Relaxed structures: Ti3Nb3C4

In Ti3Nb3C4, every Ti atom was replaced by Zr, Hf or Ta. Each began in the structure of Ti3Nb3C4, and the atoms and the lattice relaxed within its symmetry.

Hf3Nb3C4 (P3m1), held on the lattice of Ti3Nb3C4, relaxed in LDA:
{"group": "P3m1", "cell": {"a": 3.067, "c": 15.03}, "sites": [["C", "1a", 0, 0, 0.5889], ["C", "1a", 0, 0, 0.9136], ["C", "1c", "2/3", "1/3", 0.0832], ["C", "1c", "2/3", "1/3", 0.41], ["Hf", "1a", 0, 0, 0.1625], ["Hf", "1b", "1/3", "2/3", 0.4993], ["Hf", "1c", "2/3", "1/3", 0.6669], ["Nb", "1a", 0, 0, 0.3357], ["Nb", "1b", "1/3", "2/3", 0.9994], ["Nb", "1c", "2/3", "1/3", 0.8405]]}
